Tetragonal K2MnI5Br from first principles

K2MnI5Br was derived from Rb2MnCl5Br (I4mm) by replacing Cl by I, then replacing Rb by K.

Method
We optimised the atoms and lattice with plane-wave r2SCAN, keeping the symmetry. For comparison we relaxed it with the hybrid HSE06 and PBEsol.

Computing times, on virtual CPUs of a shared AMD EPYC server
Method | k-points | One run
r2SCAN | 6×6×6 | 4.3 min on 2 CPUs
PBEsol | 6×6×6 | 2.2 min on 1 CPU
r2SCAN (second run) | 6×6×6 | 2.7 min on 1 CPU
HSE06 | 6×6×6 | 2.2 min on 16 CPUs
PBEsol+DMFT (w2dynamics) | 6×6×6 | not given
One run is the wall time to compute the 9-atom cell from scratch, at fixed geometry with those k-points, plus any analysis of its bands, orbitals and charges, which differs between methods. DMFT's k-points and times are for primitive cells, which can have fewer atoms, and one run covers its bands and all the iterations of its loop.

A machine-learned potential finds that this structure, once disturbed, distorts and gains at least 11 meV per atom. r2SCAN tends to overstate a metal's moments. The formation energy's elemental references include the Br2 molecule, the I2 molecule and antiferromagnetic fcc Mn. HSE06 tends to make a metal's bands too wide and its moments too large, so a GGA is often nearer to measurement. The density of states is a broadened average over interpolated bands, and can be 20% or more from the value at the Fermi level itself. Bulk K2MnI5Br was computed with parallel spins. At its relaxed geometry under PBEsol, the lower of two antiparallel starts ends within 15 meV per magnetic atom, so the true order is left open.

Structure
The crystal is tetragonal (I4mm). Its primitive cell in POSCAR format:
K2MnI5Br
1.0
-3.9556 3.9556 5.4614
3.9556 -3.9556 5.4614
3.9556 3.9556 -5.4614
I Mn Br K
5 1 1 2
Direct
0.9896 0.9896 0
0.9914 0.5045 0
0.9914 0.9914 0.4869
0.5045 0.9914 0
0.5045 0.5045 0.5131
0.7424 0.7424 0
0.5172 0.5172 0
0.4991 0.9991 0.5
0.9991 0.4991 0.5

Properties
Property | r2SCAN | HSE06 | PBEsol
Formation energy (eV/atom) | −1.191 | −1.034 | −1.034
Spin moment per atom (μB) | 0.34 | 0.33 | 0.34
Volume per atom (Å³) | 37.98 | 39.17 | 35.49
Density of states at E_F (states/eV per atom) | 0.35 | 0.19 | 0.27

It has no band gap in r2SCAN, and the states at the Fermi level are mainly I p. It has none in HSE06 either. Dynamical mean-field theory (PBEsol+DMFT in w2dynamics; U = 6.8 eV and J = 0.76 eV on Mn d; a static U of 3 eV on Br p and 3 eV on I p) describes the paramagnet at 600 K. Such results depend on U and J, and a gap is typically 0.6 eV off. The paramagnet is an insulator, whose states are 1% Mn d just below the gap and 25% just above. It has a gap of about 0.4 eV and unscreened d moments of up to 3.7 μB.

Stability
At 0 K, r2SCAN finds it unstable, with imaginary vibration at the zone centre (down to 30i cm⁻¹).